Relaxed structures: IrRhCo2

Films of IrRhCo2 with (100) faces were cut to different thicknesses. Each has the bulk's composition, and bare surfaces. The in-plane lattice was held at the bulk's, and all atoms relaxed.

The (100) surface of IrRhCo2 (I-4m2), 3.6 Å film, spin-polarized, relaxed in r2SCAN:
8
Lattice="3.6926 0 0 0 7.3847 0 0 0 14.8054" pbc="T T F"
Rh 1.846 0.033 6.422
Ir 0 1.897 6.59
Co 0 5.486 6.559
Co 1.846 3.66 6.666
Co 0 7.352 8.14
Co 1.846 1.794 8.246
Ir 1.846 5.59 8.216
Rh 0 3.726 8.383

The (100) surface of IrRhCo2 (I-4m2), 3.6 Å film, spin-polarized, relaxed in PBEsol:
8
Lattice="3.6107 0 0 0 7.3807 0 0 0 14.8054" pbc="T T F"
Rh 1.805 0.087 6.393
Co 0 5.437 6.512
Ir 0 1.938 6.678
Co 1.805 3.61 6.744
Ir 1.805 5.628 8.128
Co 0 7.3 8.061
Co 1.805 1.747 8.293
Rh 0 3.777 8.412

The (100) surface of IrRhCo2 (I-4m2), 5.4 Å film, spin-polarized, relaxed in r2SCAN:
12
Lattice="3.6926 0 0 0 7.3847 0 0 0 16.6109" pbc="T T F"
Rh 1.846 0.015 6.472
Ir 0 1.852 6.509
Co 1.846 3.665 6.509
Co 0 5.538 6.511
Co 0 0.027 8.305
Co 1.846 1.815 8.305
Rh 0 3.685 8.305
Ir 1.846 5.563 8.305
Rh 1.846 0.015 10.139
Ir 0 1.852 10.102
Co 1.846 3.665 10.102
Co 0 5.538 10.099

The (100) surface of IrRhCo2 (I-4m2), 5.4 Å film, spin-polarized, relaxed in PBEsol:
12
Lattice="3.6107 0 0 0 7.3807 0 0 0 16.6109" pbc="T T F"
Rh 1.805 0.019 6.505
Ir 0 1.856 6.547
Co 1.805 3.644 6.543
Co 0 5.533 6.563
Co 0 0.003 8.305
Co 1.805 1.853 8.305
Rh 0 3.702 8.305
Ir 1.805 5.55 8.305
Co 0 5.533 10.047
Rh 1.805 0.019 10.105
Ir 0 1.856 10.063
Co 1.805 3.644 10.068

The (100) surface of IrRhCo2 (I-4m2), 7.2 Å film, spin-polarized, relaxed in r2SCAN:
16
Lattice="3.6926 0 0 0 7.3847 0 0 0 18.4163" pbc="T T F"
Rh 1.846 0.017 6.44
Ir 0 1.859 6.495
Co 1.846 3.645 6.508
Co 0 5.547 6.498
Co 0 0.027 8.223
Co 1.846 1.819 8.24
Ir 1.846 5.55 8.247
Rh 0 3.691 8.298
Rh 1.846 7.383 10.119
Ir 0 1.858 10.169
Co 1.846 3.719 10.193
Co 0 5.511 10.177
Co 1.846 1.854 11.918
Ir 1.846 5.551 11.921
Co 0 7.337 11.908
Rh 0 3.71 11.976

The (100) surface of IrRhCo2 (I-4m2), 7.2 Å film, spin-polarized, relaxed in PBEsol:
16
Lattice="3.6107 0 0 0 7.3807 0 0 0 18.4163" pbc="T T F"
Rh 1.805 0.023 6.508
Ir 0 1.871 6.57
Co 1.805 3.636 6.569
Co 0 5.522 6.554
Co 0 0.005 8.245
Ir 1.805 5.543 8.247
Co 1.805 1.845 8.287
Rh 0 3.698 8.305
Rh 1.805 0.008 10.111
Co 0 5.535 10.129
Ir 0 1.852 10.169
Co 1.805 3.696 10.171
Ir 1.805 5.561 11.846
Co 0 7.326 11.847
Co 1.805 1.831 11.862
Rh 0 3.713 11.909
